Relaxed structures: Ge4SSeTe2

In Ge4SSeTe2 at 3 GPa, every Ge atom was replaced by Cd, Sn or Pb. Each began in the structure of Ge4SSeTe2, and the atoms and the lattice relaxed at 3 GPa within its symmetry.

Cd4SSeTe2 (R3m), at 3 GPa, relaxed in r2SCAN:
{"group": "R3m", "cell": {"a": 4.05, "c": 40.086}, "sites": [["Cd", "3a", 0, 0, 0.242], ["Cd", "3a", 0, 0, 0.5022], ["Cd", "3a", 0, 0, 0.7566], ["Cd", "3a", 0, 0, 0.9992], ["S", "3a", 0, 0, 0.8723], ["Se", "3a", 0, 0, 0.1292], ["Te", "3a", 0, 0, 0.3776], ["Te", "3a", 0, 0, 0.6209]]}

Cd4SSeTe2 (R3m), at 3 GPa, relaxed in PBEsol:
{"group": "R3m", "cell": {"a": 3.99, "c": 39.869}, "sites": [["Cd", "3a", 0, 0, 0.2415], ["Cd", "3a", 0, 0, 0.5023], ["Cd", "3a", 0, 0, 0.7569], ["Cd", "3a", 0, 0, 0.9992], ["S", "3a", 0, 0, 0.8723], ["Se", "3a", 0, 0, 0.1292], ["Te", "3a", 0, 0, 0.3775], ["Te", "3a", 0, 0, 0.621]]}

Sn4SSeTe2 (R3m), at 3 GPa, relaxed in r2SCAN:
{"group": "R3m", "cell": {"a": 4.276, "c": 41.499}, "sites": [["S", "3a", 0, 0, 0.8722], ["Se", "3a", 0, 0, 0.1293], ["Sn", "3a", 0, 0, 0.2419], ["Sn", "3a", 0, 0, 0.5028], ["Sn", "3a", 0, 0, 0.7566], ["Sn", "3a", 0, 0, 0.9992], ["Te", "3a", 0, 0, 0.3777], ["Te", "3a", 0, 0, 0.6203]]}

Sn4SSeTe2 (R3m), at 3 GPa, relaxed in PBEsol:
{"group": "R3m", "cell": {"a": 4.229, "c": 40.974}, "sites": [["S", "3a", 0, 0, 0.1277], ["Se", "3a", 0, 0, 0.8704], ["Sn", "3a", 0, 0, 0.001], ["Sn", "3a", 0, 0, 0.2431], ["Sn", "3a", 0, 0, 0.497], ["Sn", "3a", 0, 0, 0.7587], ["Te", "3a", 0, 0, 0.3799], ["Te", "3a", 0, 0, 0.6221]]}

Pb4SSeTe2 (R3m), at 3 GPa, relaxed in r2SCAN:
{"group": "R3m", "cell": {"a": 4.379, "c": 42.764}, "sites": [["Pb", "3a", 0, 0, 0.0007], ["Pb", "3a", 0, 0, 0.2438], ["Pb", "3a", 0, 0, 0.4976], ["Pb", "3a", 0, 0, 0.7577], ["S", "3a", 0, 0, 0.1275], ["Se", "3a", 0, 0, 0.871], ["Te", "3a", 0, 0, 0.3792], ["Te", "3a", 0, 0, 0.6224]]}

Pb4SSeTe2 (R3m), at 3 GPa, relaxed in PBEsol:
{"group": "R3m", "cell": {"a": 4.324, "c": 42.241}, "sites": [["Pb", "3a", 0, 0, 0.2421], ["Pb", "3a", 0, 0, 0.5025], ["Pb", "3a", 0, 0, 0.7563], ["Pb", "3a", 0, 0, 0.9992], ["S", "3a", 0, 0, 0.8724], ["Se", "3a", 0, 0, 0.1291], ["Te", "3a", 0, 0, 0.3776], ["Te", "3a", 0, 0, 0.6207]]}
